Crystal record: MoCu5 (Cm)

This crystal was modelled from MoRu5 (Cm; itself made from Ru by substitution) by replacing Ru by Cu.

The geometry is from LDA (Quantum ESPRESSO, 45 Ry cutoff) under symmetry constraints. Values from the machine-learned potential PET-OMat-S and r2SCAN (GPAW) follow a separate relaxation.

Computing times, on virtual CPUs of a shared server
Method | k-points | One run
LDA (Quantum ESPRESSO) | 13×13×6 | 5.2 min on 16 CPUs
r2SCAN (GPAW) | 13×13×6 | not given
PET-OMat-S | n/a | under 1 s on 1 CPU
One run is the wall time to compute the 6-atom cell from scratch, at fixed geometry with those k-points, plus any analysis of its bands, orbitals and charges, which differs between methods.

The density of states is a broadened average over interpolated bands, and can be 20% or more from the value at the Fermi level itself.

{"space_group": "Cm (No. 8)", "abc_angstrom": [9.667, 2.492, 6.074], "angles": [90, 106.01, 90], "sites": [["Mo", "2a", 0.6442, 0, 0.0331], ["Cu", "2a", 0.3651, 0, 0.963], ["Cu", "2a", 0.3088, 0, 0.3768], ["Cu", "2a", 0.018, 0, 0.3076], ["Cu", "2a", 0.9719, 0, 0.6888], ["Cu", "2a", 0.6921, 0, 0.6306]]}

At 0 K, PET-OMat-S finds a vibration that is very soft or unstable. In LDA it is unstable against its elements.

Method | Formation energy (eV/atom) | Volume per atom (Å³) | Bulk modulus (GPa) | Density of states at E_F (states/eV per atom)
LDA | 0.184 | 11.72 | n/a | 0.58
PET-OMat-S | 0.186 | 12.63 | 152 | n/a
r2SCAN | n/a | 12.40 | n/a | 0.56

It has no band gap in LDA, and the states at the Fermi level are mainly Mo d and Cu d. Local-orbital PBEsol in the program CP2K has no result, as it failed a test of convergence.